Relaxed structures: SnGe4

Films of SnGe4 were cut with (100), (110) or (101) faces. Hydrogen caps every broken bond. Indices refer to the conventional cell of the ordered crystal (I41/a). On the cubic axes of the simpler crystal in which Ge and Sn aren't told apart, (100) is of the type {310}, (110) is of the type {210} and (101) is of the type {531}. The in-plane lattice was held at the bulk's, and all atoms relaxed.

SnGe4 (I41/a), relaxed in PBEsol:
{"group": "I4_1/a", "origin": 2, "cell": {"a": 9.242, "c": 5.859}, "sites": [["Ge", "16f", 0.1049, 0.4546, 0.3921], ["Sn", "4a", 0, 0.25, 0.125]]}

The (100) surface of SnGe4 (I41/a), 9.2 Å film, hydrogen-capped, relaxed in r2SCAN:
32
Lattice="5.8646 0 0 0 9.2517 0 0 0 23.6279" pbc="T T F"
H 5.282 0.147 6.662
H 2.049 4.773 6.662
H 1.009 2.027 6.758
H 0.458 6.653 6.758
H 3.381 3.201 7.547
H 3.95 7.827 7.547
Ge 0.07 1.157 7.606
Ge 1.396 5.783 7.606
Ge 4.35 2.687 8.622
Ge 2.98 7.313 8.622
Sn 1.473 0.006 9.494
Sn 5.857 4.632 9.494
Ge 3.037 1.869 10.511
Ge 4.293 6.495 10.511
Ge 1.574 3.669 11.363
Ge 5.756 8.294 11.363
Ge 4.507 0.957 12.265
Ge 2.824 5.583 12.265
Ge 0.105 2.756 13.117
Ge 1.361 7.382 13.117
Sn 4.406 4.62 14.134
Sn 2.925 9.245 14.134
Ge 1.418 1.939 15.006
Ge 0.048 6.565 15.006
Ge 3.002 3.469 16.022
Ge 4.328 8.094 16.022
H 0.448 1.425 16.081
H 1.018 6.051 16.081
H 3.941 2.599 16.87
H 3.39 7.225 16.87
H 2.35 4.479 16.966
H 4.981 9.105 16.966

The (100) surface of SnGe4 (I41/a), 9.2 Å film, hydrogen-capped, relaxed in PBEsol:
32
Lattice="5.859 0 0 0 9.2419 0 0 0 23.6279" pbc="T T F"
H 5.242 0.092 6.71
H 1.001 1.995 6.735
H 2.082 4.713 6.71
H 0.463 6.616 6.735
H 3.36 3.22 7.538
H 3.963 7.841 7.538
Ge 0.059 1.142 7.619
Ge 1.406 5.763 7.619
Ge 4.341 2.69 8.619
Ge 2.982 7.311 8.619
Sn 1.472 0.006 9.503
Sn 5.851 4.627 9.503
Ge 3.035 1.869 10.511
Ge 4.288 6.49 10.511
Ge 1.574 3.663 11.364
Ge 5.75 8.284 11.364
Ge 4.503 0.958 12.263
Ge 2.821 5.579 12.263
Ge 0.106 2.752 13.117
Ge 1.359 7.373 13.117
Sn 4.402 4.614 14.125
Sn 2.922 9.235 14.125
Ge 1.412 1.931 15.008
Ge 0.053 6.552 15.008
Ge 2.989 3.479 16.009
Ge 4.335 8.1 16.009
H 0.431 1.401 16.09
H 1.034 6.021 16.09
H 3.931 2.626 16.893
H 2.313 4.529 16.918
H 3.393 7.247 16.893
H 5.011 9.15 16.918

The (110) surface of SnGe4 (I41/a), 9.8 Å film, hydrogen-capped, relaxed in r2SCAN:
23
Lattice="5.8646 0 0 -2.9323 6.5419 0 0 0 24.4157" pbc="T T F"
H -0.436 6.258 6.839
H 0.936 1.625 6.897
H 1.94 4.964 7.107
H -0.64 2.992 7.545
Ge 1.489 0.465 7.724
Ge 2.765 5.338 8.35
Sn 4.285 3.29 8.957
Ge 2.8 1.243 9.626
Ge 1.32 5.906 10.226
Ge 0.035 3.929 10.949
Ge 1.507 2.035 11.554
Sn 5.834 0 12.208
Ge -1.425 4.507 12.862
Ge 2.968 2.613 13.466
Ge 4.252 0.636 14.189
Ge -0.133 5.299 14.789
Sn 1.353 3.252 15.459
Ge -0.167 1.204 16.065
Ge -1.443 6.077 16.692
H 2.292 3.55 16.87
H 4.872 1.578 17.309
H -1.996 4.917 17.519
H 2.497 0.284 17.577

The (110) surface of SnGe4 (I41/a), 9.8 Å film, hydrogen-capped, relaxed in PBEsol:
23
Lattice="5.859 0 0 -2.9295 6.535 0 0 0 24.4157" pbc="T T F"
H -0.441 6.295 6.805
H 0.879 1.671 6.951
H 1.928 4.957 7.103
H -0.605 2.965 7.554
Ge 1.478 0.481 7.732
Ge 2.77 5.328 8.353
Sn 4.291 3.284 8.959
Ge 2.803 1.241 9.63
Ge 1.327 5.898 10.231
Ge 0.039 3.924 10.95
Ge 1.512 2.034 11.555
Sn 5.838 0 12.208
Ge -1.417 4.501 12.86
Ge 2.969 2.611 13.465
Ge 4.256 0.637 14.185
Ge -0.126 5.294 14.786
Sn 1.362 3.251 15.456
Ge -0.16 1.207 16.063
Ge -1.452 6.054 16.684
H 2.325 3.57 16.862
H 4.857 1.578 17.313
H -2.05 4.864 17.465
H 2.489 0.24 17.611

The (101) surface of SnGe4 (I41/a), 9.9 Å film, hydrogen-capped, relaxed in r2SCAN:
30
Lattice="7.1691 0.0001 0 -1.1995 7.068 0 0 0 24.7553" pbc="T T F"
H -0.117 5.244 6.534
H 6.09 1.514 6.963
H 1.266 2.277 6.961
Ge 0.229 1.47 7.755
H 3.695 3.593 7.791
H 4.418 0.134 7.911
Sn -0.048 6.097 8.031
Ge 2.411 6.35 8.909
Ge 3.619 4.232 9.192
Ge 0.03 2.508 9.949
Ge 5.949 4.631 9.873
Ge 2.363 2.767 10.701
Ge 3.477 0.583 10.976
Sn 5.965 1.016 11.736
Ge 6.023 5.781 12.044
Ge 1.16 6.317 12.711
Sn 2.418 4.014 13.02
Ge 4.906 4.447 13.779
Ge 6.02 2.262 14.055
Ge 1.183 2.522 14.806
Ge 2.434 0.399 14.882
Ge 4.764 0.798 15.563
Ge 4.772 5.748 15.847
Sn 0.062 6 16.725
H 3.965 4.896 16.844
H 4.688 1.437 16.964
Ge 0.985 3.559 17
H -0.052 2.753 17.795
H 2.293 3.516 17.792
H 0.131 6.854 18.221

The (101) surface of SnGe4 (I41/a), 9.9 Å film, hydrogen-capped, relaxed in PBEsol:
30
Lattice="7.1616 0 0 -1.1983 7.0606 0 0 0 24.7553" pbc="T T F"
H -0.106 5.228 6.542
H 1.211 2.275 6.929
H 6.019 1.447 7.011
Ge 0.205 1.449 7.766
H 3.689 3.581 7.779
H 4.432 0.151 7.903
Sn -0.039 6.089 8.044
Ge 2.418 6.349 8.909
Ge 3.617 4.229 9.191
Ge 5.945 4.624 9.877
Ge 0.03 2.5 9.955
Ge 2.361 2.766 10.7
Ge 3.477 0.584 10.978
Sn 5.959 1.014 11.742
Ge 6.016 5.773 12.047
Ge 1.16 6.311 12.709
Sn 2.415 4.011 13.014
Ge 4.897 4.44 13.778
Ge 6.014 2.259 14.055
Ge 1.183 2.524 14.8
Ge 2.429 0.4 14.878
Ge 4.757 0.796 15.564
Ge 4.758 5.736 15.846
Sn 0.053 5.996 16.711
H 3.942 4.873 16.852
H 4.685 1.443 16.977
Ge 1.008 3.575 16.989
H 2.355 3.577 17.744
H 0.001 2.749 17.826
H 0.12 6.856 18.213
